Crystal record: KAgYF5 (Pmmm)

KAgYF5 was modelled from K2AlF5 (P4/mmm) by replacing 50% of the K by Ag in an ordered pattern, then replacing Al by Y.

Quantum ESPRESSO relaxed the cell in PBEsol, with PseudoDojo 0.4.1 norm-conserving PBEsol pseudopotentials, cutoffs of 80 Ry for the orbitals and 320 Ry for the density, and Gaussian smearing of 0.02 eV. That geometry also served for the hybrid HSE06 (VASP) and LAK (VASP). A copy was also relaxed with the machine-learned potential PET-MAD-S 1.6.

Computing times, on virtual CPUs of a shared server
Method | k-points | One run
PBEsol (Quantum ESPRESSO) | 5×4×7 | 3.6 min on 4 CPUs
LAK (VASP) | 5×4×7 | not given
HSE06 (VASP) | 3×2×4 | not given
PET-MAD-S 1.6 | n/a | under 1 s on 1 CPU
One run is the wall time to compute the 8-atom cell from scratch, at fixed geometry with those k-points, plus any analysis of its bands, orbitals and charges, which differs between methods.

A machine-learned potential finds that this structure, once disturbed, distorts and gains at least 149 meV per atom.

data_KAgYF5
_symmetry_space_group_name_H-M 'Pmmm'
_symmetry_Int_Tables_number 47
_cell_length_a 4.21
_cell_length_b 5.824
_cell_length_c 6.369
_cell_angle_alpha 90
_cell_angle_beta 90
_cell_angle_gamma 90
loop_
_atom_site_label
_atom_site_fract_x
_atom_site_fract_y
_atom_site_fract_z
F1 0 0.2571 0.2359
F2 0.5 0 0
Y1 0 0 0
Ag1 0.5 0.5 0
K1 0.5 0 0.5

Y has 6 F at 2.10 to 2.12 Å.

At 0 K, PET-MAD-S 1.6 finds it unstable, with imaginary vibration at the zone centre (down to 133i cm⁻¹).

Property | Method and value
Band gap (eV) | PBEsol gives 3.01, HSE06 gives 5.18, LAK gives 3.53
Formation energy (eV/atom) | PBEsol gives −2.779, PET-MAD-S 1.6 gives −3.011
Volume per atom (Å³) | PBEsol gives 19.52, PET-MAD-S 1.6 gives 19.74
Harmonic-mean electron mass (m_e) | PBEsol gives 0.769

In PBEsol the gap is indirect; the valence edge is mainly Ag d and F p. RPBE in the program GPAW disagrees on the volume per atom, giving 22.91 Å³.